Crystal record: Ba2Cu6P3 (P-62m)

The starting structure is a calculated one from the Alexandria database (agm003349726).

We optimised the atoms and lattice with plane-wave r2SCAN in our DFT code, keeping the symmetry. We then ran the hybrid HSE06 (our DFT code) on the result. For comparison we relaxed it with PBEsol (our DFT code) and the machine-learned potential SevenNet-0.

Computing times, on virtual CPUs of a shared AMD EPYC server
Method | k-points | One run
r2SCAN (our DFT code) | 5×5×8 | 2.3 min on 1 CPU
r2SCAN (VASP) | 5×5×8 | not given
PBEsol (our DFT code) | 5×5×8 | 62 s on 1 CPU
r2SCAN+SOC (our DFT code) | 5×5×8 | 3.2 min on 4 CPUs
HSE06 (our DFT code) | 5×5×8 | 2.5 min on 8 CPUs
SevenNet-0 | n/a | under 1 s on 1 CPU
One run is the wall time to compute the 11-atom cell from scratch, at fixed geometry with those k-points, plus any analysis of its bands, orbitals and charges, which differs between methods.

The formation energy's elemental references include orthorhombic P. HSE06 tends to make a metal's bands too wide and its moments too large, so a GGA is often nearer to measurement. The density of states is a broadened average over interpolated bands, and can be 20% or more from the value at the Fermi level itself.

Hexagonal, P-62m (No. 189), with a = 7.849 Å, c = 4.125 Å
P 3g (0, 0.6685, 1/2)
Cu 3f (0, 0.8102, 0), 3g (0, 0.1984, 1/2)
Ba 2c (1/3, 2/3, 0)

At 0 K, PBEsol finds no imaginary vibration at the zone centre.

Property | Method and value
Formation energy (eV/atom) | r2SCAN gives −0.529, PBEsol gives −0.452, SevenNet-0 gives −0.476
Volume per atom (Å³) | r2SCAN gives 20.01, PBEsol gives 19.04, SevenNet-0 gives 20.18
Bulk modulus (GPa) | PBEsol gives 48, SevenNet-0 gives 39
Density of states within 0.4 eV of E_F (states/eV per atom) | r2SCAN gives 0.23, HSE06 gives 0.13, PBEsol gives 0.27
Shear modulus (GPa) | PBEsol gives 17, SevenNet-0 gives 15
Highest phonon at Γ (cm⁻¹) | PBEsol gives 343, SevenNet-0 gives 344

It has no band gap in r2SCAN. It has none in HSE06 either.